Tetragonal Au2CuPbS4 from first principles

Au2CuPbS4 was modelled from Au2CuSnTe4 (I-42m) by replacing Sn by Pb, then replacing Te by S.

Method
We optimised the atoms and lattice with plane-wave PBEsol in our DFT code, keeping the symmetry. For comparison we relaxed it with the hybrid HSE06 (our DFT code) and the machine-learned potential PET-OMat-S.

Computing times, on virtual CPUs of a shared AMD EPYC server
Method | k-points | One run
PBEsol (our DFT code) | 7×7×7 | 79 s on 1 CPU
r2SCAN (VASP) | 7×7×7 | not given
rMS-RPBEl (VASP) | 7×7×7 | not given
HSE06 (our DFT code) | 6×6×6 | 86 s on 6 CPUs
PET-OMat-S | n/a | under 1 s on 1 CPU
One run is the wall time to compute the 8-atom cell from scratch, at fixed geometry with those k-points, plus any analysis of its bands, orbitals and charges, which differs between methods.

The formation energy's elemental references include the S8 molecule. HSE06 tends to make a metal's bands too wide and its moments too large, so a GGA is often nearer to measurement. The density of states is a broadened average over interpolated bands, and can be 20% or more from the value at the Fermi level itself.

Properties
Property | Method and value
Formation energy (eV/atom) | PBEsol gives −0.074, HSE06 gives −0.017, PET-OMat-S gives −0.054
Volume per atom (Å³) | PBEsol gives 22.10, HSE06 gives 22.57, PET-OMat-S gives 23.24
Density of states at E_F (states/eV per atom) | PBEsol gives 0.62, HSE06 gives 0.43
Highest phonon at Γ (cm⁻¹) | PBEsol gives 304, PET-OMat-S gives 276

It has no band gap in PBEsol, and the states at the Fermi level are mainly S p and Au d. It has none in HSE06 either.

Stability
At 0 K, PBEsol finds no imaginary vibration at the zone centre, though PET-OMat-S finds a vibration that is very soft or unstable.

Structure
data_Au2CuPbS4
_symmetry_space_group_name_H-M 'I-42m'
_symmetry_Int_Tables_number 121
_cell_length_a 5.657
_cell_length_b 5.657
_cell_length_c 11.047
_cell_angle_alpha 90
_cell_angle_beta 90
_cell_angle_gamma 90
loop_
_atom_site_label
_atom_site_fract_x
_atom_site_fract_y
_atom_site_fract_z
Cu1 0 0 0
Pb1 0 0 0.5
S1 0.2826 0.2826 0.3723
Au1 0 0.5 0.25